Computed properties of MgTiAgIn (P4mm)

This crystal was derived from MgTiCuIn (P4mm) by replacing Cu by Ag.

We optimised the atoms and lattice with plane-wave r2SCAN in our DFT code, keeping the symmetry. For comparison we relaxed it with the hybrid HSE06 (our DFT code).

Computing times, on virtual CPUs of a shared AMD EPYC server
Method | k-points | One run
r2SCAN (our DFT code) | 12×12×5 | 41 s on 1 CPU
LAK (VASP) | 12×12×5 | not given
HSEsol (our DFT code) | 10×10×4 | 82 s on 2 CPUs
HSE06 (our DFT code) | 10×10×4 | 1.8 min on 2 CPUs
One run is the wall time to compute the 4-atom cell from scratch, at fixed geometry with those k-points, plus any analysis of its bands, orbitals and charges, which differs between methods.

The plasma energy is the unscreened one, from the bands' slopes on the Fermi surface, which was sampled on a fine grid of its own, and not on the k-mesh. It is not the plasmon's energy, which is shifted by transitions between bands. Among metals that have been measured, Drude fits to optical data mostly come within 10% of such values for simple and noble metals. They are up to about 40% lower for transition metals and their compounds, and lower still for strongly correlated ones. The mean over directions is a root mean square. The resistivity is only the part that phonons cause in a perfect, ordered crystal, by the Boltzmann equation with harmonic phonons and no thermal expansion. In tests, half of 74 compounds measured 1.1 to 2 times r2SCAN's value, or 1.2 to 2.1 times PBEsol's, in part from their defects. A quarter measured more, carbides often several times as much, and a few about a third less than was computed. The mean over directions is the inverse of the mean conductivity, and is near a polycrystal's value. HSE06 tends to make a metal's bands too wide and its moments too large, so a GGA is often nearer to measurement.

The crystal is tetragonal (P4mm). Its primitive cell in JSON:
{"lattice_angstrom": [[3.0928, 0.0, 0.0], [0.0, 3.0928, 0.0], [0.0, 0.0, 7.9186]], "species": ["Mg", "Ti", "Ag", "In"], "fractional": [[0.0, 0.0, 0.9816], [0.0, 0.0, 0.4411], [0.5, 0.5, 0.2092], [0.5, 0.5, 0.6947]]}

Method | Formation energy (eV/atom) | Volume per atom (Å³) | Resistivity from phonons at 300 K (mean over directions), in μΩ cm | Drude plasma energy (mean over directions), in eV
r2SCAN | −0.109 | 18.94 | 24.6 | 4.08
HSE06 | −0.079 | 19.08 | n/a | n/a

It has no band gap in r2SCAN, and the states at the Fermi level are mainly Ti d. It has none in HSEsol or HSE06 either.

At 0 K, r2SCAN finds no imaginary vibration in a supercell of 128 atoms.